Relaxed structures: TiSn2S5Se

In TiSn2S5Se, one S atom in 20 (site 2 of 5) was replaced by P, Cl or As. All runs used one cell of 36 atoms, in which the atoms and the lattice relaxed.

TiSn2S5Se (P3m1), relaxed in PBE+D3(BJ) (VASP):
{"group": "P3m1", "cell": {"a": 3.603, "c": 17.352}, "sites": [["S", "1a", 0, 0, 0.0908], ["S", "1a", 0, 0, 0.7512], ["S", "1c", "2/3", "1/3", 0.2524], ["S", "1c", "2/3", "1/3", 0.5782], ["S", "1c", "2/3", "1/3", 0.9179], ["Se", "1a", 0, 0, 0.415], ["Sn", "1b", "1/3", "2/3", 0.0044], ["Sn", "1b", "1/3", "2/3", 0.6648], ["Ti", "1b", "1/3", "2/3", 0.3253]]}

P substituting for S (site 2 of 5) in TiSn2S5Se (P3m1), 1 in 20, spin-polarized, relaxed in PBE+D3(BJ) (VASP):
{"group": "P3m1", "cell": {"a": 7.187, "c": 17.378}, "sites": [["P", "1a", 0, 0, 0.2422], ["S", "1a", 0, 0, 0.9098], ["S", "1b", "1/3", "2/3", 0.0827], ["S", "1b", "1/3", "2/3", 0.4185], ["S", "1b", "1/3", "2/3", 0.7473], ["S", "3d", 0.0009, 0.5005, 0.9095], ["S", "3d", 0.3332, 0.1666, 0.748], ["S", "3d", 0.3339, 0.167, 0.0826], ["S", "3d", 0.3375, 0.1687, 0.4241], ["S", "3d", 0.5011, 0.0022, 0.2482], ["Se", "1a", 0, 0, 0.5842], ["Se", "3d", 0.5, 0.0001, 0.5846], ["Sn", "1c", "2/3", "1/3", 0.3355], ["Sn", "1c", "2/3", "1/3", 0.9958], ["Sn", "3d", 0.1634, 0.3268, 0.3344], ["Sn", "3d", 0.1667, 0.3333, 0.9965], ["Ti", "1c", "2/3", "1/3", 0.6738], ["Ti", "3d", 0.1661, 0.3322, 0.6755]]}

Cl substituting for S (site 2 of 5) in TiSn2S5Se (P3m1), 1 in 20, relaxed in PBE+D3(BJ) (VASP):
{"group": "P3m1", "cell": {"a": 7.219, "c": 17.396}, "sites": [["Cl", "1a", 0, 0, 0.2448], ["S", "1a", 0, 0, 0.9079], ["S", "1b", "1/3", "2/3", 0.0801], ["S", "1b", "1/3", "2/3", 0.4296], ["S", "1b", "1/3", "2/3", 0.7476], ["S", "3d", 0.0005, 0.5003, 0.9076], ["S", "3d", 0.0038, 0.5019, 0.2496], ["S", "3d", 0.331, 0.1655, 0.4214], ["S", "3d", 0.3329, 0.1665, 0.7478], ["S", "3d", 0.3338, 0.1669, 0.08], ["Se", "1a", 0, 0, 0.5854], ["Se", "3d", 0.5007, 0.0014, 0.5855], ["Sn", "1c", "2/3", "1/3", 0.3337], ["Sn", "1c", "2/3", "1/3", 0.9931], ["Sn", "3d", 0.1667, 0.3335, 0.9936], ["Sn", "3d", 0.173, 0.346, 0.3405], ["Ti", "1c", "2/3", "1/3", 0.6759], ["Ti", "3d", 0.1668, 0.3335, 0.6745]]}

As substituting for S (site 2 of 5) in TiSn2S5Se (P3m1), 1 in 20, spin-polarized, relaxed in PBE+D3(BJ) (VASP):
{"group": "P3m1", "cell": {"a": 7.198, "c": 17.429}, "sites": [["As", "1a", 0, 0, 0.2349], ["S", "1a", 0, 0, 0.9096], ["S", "1b", "1/3", "2/3", 0.0818], ["S", "1b", "1/3", "2/3", 0.4202], ["S", "1b", "1/3", "2/3", 0.7473], ["S", "3d", 0.0016, 0.5008, 0.909], ["S", "3d", 0.3332, 0.1666, 0.7481], ["S", "3d", 0.3349, 0.1675, 0.0814], ["S", "3d", 0.3382, 0.1691, 0.4245], ["S", "3d", 0.5005, 0.001, 0.2493], ["Se", "1a", 0, 0, 0.5852], ["Se", "3d", 0.5, 0.0001, 0.5857], ["Sn", "1c", "2/3", "1/3", 0.3355], ["Sn", "1c", "2/3", "1/3", 0.994], ["Sn", "3d", 0.1643, 0.3285, 0.3366], ["Sn", "3d", 0.1667, 0.3335, 0.9957], ["Ti", "1c", "2/3", "1/3", 0.6738], ["Ti", "3d", 0.166, 0.332, 0.6758]]}
